MoMn3Pd12 (P4/mmm)

This crystal was built from TaMn3Pd12 (P4/mmm) by replacing Ta by Mo.

We optimised the atoms and lattice with plane-wave r2SCAN in VASP, keeping the symmetry. We then ran v2-sregTM (VASP) on the result. For comparison we relaxed it with PBEsol (VASP) and the machine-learned potential SevenNet-0.

Computing times, on virtual CPUs of a shared Intel Xeon server
Method | k-points | One run
r2SCAN (VASP) | 8×8×2 | not given
r2SCAN (GPAW) | 8×8×2 | 28 min on 8 CPUs
PBEsol (VASP) | 8×8×2 | not given
v2-sregTM (VASP) | 8×8×2 | not given
SevenNet-0 | n/a | under 1 s on 1 CPU
One run is the wall time to compute the 16-atom cell from scratch, at fixed geometry with those k-points, plus any analysis of its bands, orbitals and charges, which differs between methods.

The formation energy's elemental references include antiferromagnetic fcc Mn. v2-sregTM is a simplified and regularised form of Tao and Mo's meta-GGA. The density of states is a broadened average over interpolated bands, and can be 20% or more from the value at the Fermi level itself. Bulk MoMn3Pd12 was computed with parallel spins. At its relaxed geometry under PBEsol, one antiparallel start ends about 40 meV per magnetic atom higher, and no other order was tried.

The crystal is tetragonal (P4/mmm). Its primitive cell in POSCAR format:
MoMn3Pd12
1.0
3.9021 0 0
0 3.9021 0
0 0 15.6654
Mn Pd Mo
3 12 1
Direct
0 0 0.5
0 0 0.2534
0 0 0.7466
0.5 0.5 0
0.5 0.5 0.5
0.5 0.5 0.2486
0.5 0.5 0.7514
0 0.5 0.1216
0 0.5 0.8784
0.5 0 0.1216
0.5 0 0.8784
0 0.5 0.3752
0 0.5 0.6248
0.5 0 0.3752
0.5 0 0.6248
0 0 0

Property | r2SCAN | PBEsol | SevenNet-0 | v2-sregTM
Formation energy (eV/atom) | −0.300 | −0.170 | −0.203 | n/a
Spin moment per atom (μB) | 0.91 | 0.85 | n/a | 0.88
Volume per atom (Å³) | 14.91 | 14.39 | 15.35 | n/a
Bulk modulus (GPa) | n/a | n/a | 125 | n/a
Density of states within 0.4 eV of E_F (states/eV per atom) | 0.71 | 0.85 | n/a | 0.79

It has no band gap in r2SCAN, and the states at the Fermi level are mainly Pd d.

At 0 K, SevenNet-0 finds no imaginary vibration in a supercell of 64 atoms.